Relaxed structures: TaTi2SnSe8

One point defect at a time was put into TaTi2SnSe8: Se vacancy (site 2 of 8); Se vacancy (site 5 of 8). The perfect cell has 36 atoms. Its lattice was held, and the atoms relaxed.

A neutral Se vacancy (site 2 of 8) in TaTi2SnSe8 (P3m1), 36-atom cell, relaxed in r2SCAN+D3(BJ):
35
Lattice="5.407 3.1218 0 5.407 -3.1218 0 0 0 -24.5557" pbc="T T T"
Sn 5.407 -2.76 -23.989
Se 3.408 1.932 -22.826
Se 7.406 1.932 -22.826
Se 1.792 0.901 -19.82
Se 5.407 0.899 -19.837
Se 9.022 0.901 -19.82
Ti 3.605 -0.14 -18.33
Ti 7.209 -0.14 -18.33
Ti 5.407 2.978 -18.319
Se 5.407 -1.175 -16.837
Se 3.603 1.941 -16.839
Se 7.211 1.941 -16.839
Se 1.803 1.014 -13.835
Se 5.407 1.015 -13.835
Se 9.012 1.014 -13.835
Ti 3.605 -0.026 -12.347
Ti 7.209 -0.026 -12.347
Ti 5.407 3.096 -12.347
Se 5.407 -1.062 -10.849
Se 3.605 2.059 -10.849
Se 7.21 2.059 -10.849
Se 3.606 -1.995 -7.845
Se 7.208 -1.995 -7.845
Se 5.407 1.126 -7.845
Ta 5.407 -3.037 -6.263
Ta 3.601 0.088 -6.267
Ta 7.213 0.088 -6.267
Se 1.801 -0.953 -4.683
Se 9.013 -0.953 -4.683
Se 5.407 -0.946 -4.685
Se 3.694 -2.006 -1.691
Se 7.12 -2.006 -1.691
Se 5.407 1.357 -1.341
Sn 3.49 0.08 -0.145
Sn 7.325 0.08 -0.145

A neutral Se vacancy (site 2 of 8) in TaTi2SnSe8 (P3m1), 36-atom cell, relaxed in rVV10:
35
Lattice="5.4909 3.1702 0 5.4909 -3.1702 0 0 0 -24.6087" pbc="T T T"
Sn 5.491 -2.833 -23.933
Se 3.435 1.916 -22.829
Se 7.547 1.916 -22.829
Se 1.818 0.925 -19.893
Se 5.491 0.926 -19.915
Se 9.164 0.925 -19.893
Ti 3.662 -0.128 -18.38
Ti 7.32 -0.128 -18.38
Ti 5.491 3.037 -18.363
Se 5.491 -1.179 -16.862
Se 3.658 1.983 -16.864
Se 7.324 1.983 -16.864
Se 1.831 1.044 -13.885
Se 5.491 1.044 -13.885
Se 9.151 1.044 -13.885
Ti 3.661 -0.012 -12.371
Ti 7.321 -0.012 -12.371
Ti 5.491 3.159 -12.372
Se 5.491 -1.065 -10.848
Se 3.66 2.105 -10.847
Se 7.322 2.105 -10.847
Se 3.664 -2.033 -7.877
Se 7.318 -2.033 -7.877
Se 5.491 1.137 -7.878
Ta 5.491 -3.096 -6.259
Ta 3.653 0.086 -6.272
Ta 7.329 0.086 -6.272
Se 1.831 -0.975 -4.653
Se 5.491 -0.965 -4.661
Se 9.151 -0.975 -4.653
Se 3.78 -2.079 -1.748
Se 7.202 -2.079 -1.748
Se 5.491 1.428 -1.39
Sn 3.557 0.068 -0.189
Sn 7.425 0.068 -0.189

A neutral Se vacancy (site 5 of 8) in TaTi2SnSe8 (P3m1), 36-atom cell, relaxed in r2SCAN+D3(BJ):
{"group": "P31m", "cell": {"a": 6.244, "c": 24.556}, "sites": [["Se", "1a", 0, 0, 0.0645], ["Se", "1a", 0, 0, 0.563], ["Se", "1a", 0, 0, 0.8061], ["Se", "2b", "1/3", "2/3", 0.0653], ["Se", "2b", "1/3", "2/3", 0.3219], ["Se", "2b", "1/3", "2/3", 0.563], ["Se", "2b", "1/3", "2/3", 0.8061], ["Se", "3c", 0, 0.297, 0.1912], ["Se", "3c", 0, 0.3322, 0.4413], ["Se", "3c", 0, 0.3333, 0.9311], ["Se", "3c", 0, 0.3333, 0.6844], ["Sn", "3c", 0, 0.666, 0.9978], ["Ta", "3c", 0, 0.5998, 0.2512], ["Ti", "3c", 0, 0.6665, 0.5025], ["Ti", "3c", 0, 0.6666, 0.7451]]}

A neutral Se vacancy (site 5 of 8) in TaTi2SnSe8 (P3m1), 36-atom cell, relaxed in rVV10:
{"group": "P31m", "cell": {"a": 6.34, "c": 24.609}, "sites": [["Se", "1a", 0, 0, 0.0662], ["Se", "1a", 0, 0, 0.5638], ["Se", "1a", 0, 0, 0.8073], ["Se", "2b", "1/3", "2/3", 0.0672], ["Se", "2b", "1/3", "2/3", 0.3232], ["Se", "2b", "1/3", "2/3", 0.5637], ["Se", "2b", "1/3", "2/3", 0.8073], ["Se", "3c", 0, 0.2969, 0.1901], ["Se", "3c", 0, 0.3318, 0.4403], ["Se", "3c", 0, 0.3331, 0.9291], ["Se", "3c", 0, "1/3", 0.6839], ["Sn", "3c", 0, 0.6657, 0.9976], ["Ta", "3c", 0, 0.599, 0.2512], ["Ti", "3c", 0, 0.6664, 0.5024], ["Ti", "3c", 0, 0.6666, 0.7455]]}
